Relaxed structures: Na2MnNiO4

Biaxial strain was applied to Na2MnNiO4 in the (100) plane. Positive strain is tensile. The atoms and the rest of the lattice relaxed, so that the only stress is the imposed one.

Na2MnNiO4 (I-4m2), -0.8% biaxial strain in the (100) plane, spin-polarized, relaxed in PBEsol (VASP):
{"group": "Imm2", "cell": {"a": 4.253, "b": 4.309, "c": 8.453}, "sites": [["Mn", "2a", 0, 0, 0.9999], ["Na", "2a", 0, 0, 0.501], ["Na", "2b", 0, 0.5, 0.2488], ["Ni", "2b", 0, 0.5, 0.7501], ["O", "2a", 0, 0, 0.2187], ["O", "2a", 0, 0, 0.782], ["O", "2b", 0, 0.5, 0.5293], ["O", "2b", 0, 0.5, 0.9702]]}

Na2MnNiO4 (I-4m2), -1.6% biaxial strain in the (100) plane, spin-polarized, relaxed in PBEsol (VASP):
{"group": "Imm2", "cell": {"a": 4.218, "b": 4.331, "c": 8.385}, "sites": [["Mn", "2a", 0, 0, 0.9997], ["Na", "2a", 0, 0, 0.5018], ["Na", "2b", 0, 0.5, 0.2477], ["Ni", "2b", 0, 0.5, 0.7503], ["O", "2a", 0, 0, 0.2203], ["O", "2a", 0, 0, 0.7811], ["O", "2b", 0, 0.5, 0.5279], ["O", "2b", 0, 0.5, 0.9711]]}

Na2MnNiO4 (I-4m2), -2.4% biaxial strain in the (100) plane, spin-polarized, relaxed in PBEsol (VASP):
{"group": "Imm2", "cell": {"a": 4.184, "b": 4.354, "c": 8.317}, "sites": [["Mn", "2a", 0, 0, 0.9996], ["Na", "2a", 0, 0, 0.5026], ["Na", "2b", 0, 0.5, 0.2467], ["Ni", "2b", 0, 0.5, 0.7504], ["O", "2a", 0, 0, 0.2219], ["O", "2a", 0, 0, 0.7802], ["O", "2b", 0, 0.5, 0.5266], ["O", "2b", 0, 0.5, 0.972]]}

Na2MnNiO4 (I-4m2), -2.4% biaxial strain in the (100) plane, other dimensions held, spin-polarized, relaxed in PBEsol (VASP):
{"group": "Imm2", "cell": {"a": 4.184, "b": 4.287, "c": 8.317}, "sites": [["Mn", "2a", 0, 0, 0.9997], ["Na", "2a", 0, 0, 0.5017], ["Na", "2b", 0, 0.5, 0.2479], ["Ni", "2b", 0, 0.5, 0.7503], ["O", "2a", 0, 0, 0.2217], ["O", "2a", 0, 0, 0.7794], ["O", "2b", 0, 0.5, 0.5266], ["O", "2b", 0, 0.5, 0.9726]]}
